Relaxed structures: BaZnO2

In BaZnO2, every Zn atom was replaced by Mn, Ni or Cd. Each began in the structure of BaZnO2, and the atoms and the lattice relaxed within its symmetry.

BaZnO2 (P3121), relaxed in HSE06 (VASP):
{"group": "P3_121", "cell": {"a": 5.892, "c": 6.736}, "sites": [["Ba", "3a", 0, 0.3455, "2/3"], ["O", "6c", 0.1222, 0.7014, 0.9563], ["Zn", "3b", 0, 0.4171, "1/6"]]}

BaZnO2 (P3121), relaxed in PBEsol (VASP):
{"group": "P3_121", "cell": {"a": 5.85, "c": 6.682}, "sites": [["Ba", "3a", 0, 0.3458, "2/3"], ["O", "6c", 0.1208, 0.7007, 0.9563], ["Zn", "3b", 0, 0.4151, "1/6"]]}

BaMnO2 (P3121), spin-polarized, relaxed in PBEsol (VASP):
{"group": "P3_121", "cell": {"a": 5.765, "c": 6.903}, "sites": [["Ba", "3a", 0, 0.3439, "2/3"], ["Mn", "3b", 0, 0.3728, "1/6"], ["O", "6c", 0.1355, 0.6758, 0.9703]]}

BaMnO2 (P3121), spin-polarized, relaxed in r2SCAN (VASP):
{"group": "P3_121", "cell": {"a": 5.869, "c": 6.956}, "sites": [["Ba", "3a", 0, 0.3453, "2/3"], ["Mn", "3b", 0, 0.3791, "1/6"], ["O", "6c", 0.1283, 0.6775, 0.9658]]}

BaNiO2 (P3121), spin-polarized, relaxed in PBEsol (VASP):
{"group": "P3_121", "cell": {"a": 5.748, "c": 6.62}, "sites": [["Ba", "3a", 0, 0.3471, "2/3"], ["Ni", "3b", 0, 0.4116, "1/6"], ["O", "6c", 0.1302, 0.7023, 0.9638]]}

BaNiO2 (P3121), spin-polarized, relaxed in r2SCAN (VASP):
{"group": "P3_121", "cell": {"a": 5.808, "c": 6.741}, "sites": [["Ba", "3a", 0, 0.3486, "2/3"], ["Ni", "3b", 0, 0.412, "1/6"], ["O", "6c", 0.1308, 0.7005, 0.9662]]}

BaCdO2 (P3121), relaxed in PBEsol (VASP):
{"group": "P3_121", "cell": {"a": 6.114, "c": 7.153}, "sites": [["Ba", "3a", 0, 0.3511, "2/3"], ["Cd", "3b", 0, 0.3882, "1/6"], ["O", "6c", 0.0697, 0.6626, 0.9367]]}

BaCdO2 (P3121), relaxed in r2SCAN (VASP):
{"group": "P3_121", "cell": {"a": 6.164, "c": 7.196}, "sites": [["Ba", "3a", 0, 0.3504, "2/3"], ["Cd", "3b", 0, 0.3881, "1/6"], ["O", "6c", 0.0731, 0.6642, 0.9384]]}

BaNiO2 (P3121), held on the lattice of BaZnO2, spin-polarized, relaxed in HSE06 (VASP):
{"group": "P3_121", "cell": {"a": 5.892, "c": 6.735}, "sites": [["Ba", "3a", 0, 0.3476, "2/3"], ["Ni", "3b", 0, 0.4147, "1/6"], ["O", "6c", 0.1282, 0.6978, 0.9624]]}

BaNiO2 (P3121), held on the lattice of BaZnO2, spin-polarized, relaxed in PBEsol (VASP):
{"group": "P3_121", "cell": {"a": 5.85, "c": 6.682}, "sites": [["Ba", "3a", 0, 0.3474, "2/3"], ["Ni", "3b", 0, 0.4165, "1/6"], ["O", "6c", 0.1333, 0.705, 0.9633]]}

BaNiO2 (P3121), held on the lattice of BaZnO2, spin-polarized, relaxed in r2SCAN (VASP):
{"group": "P3_121", "cell": {"a": 5.885, "c": 6.738}, "sites": [["Ba", "3a", 0, 0.3477, "2/3"], ["Ni", "3b", 0, 0.4149, "1/6"], ["O", "6c", 0.1326, 0.702, 0.9655]]}
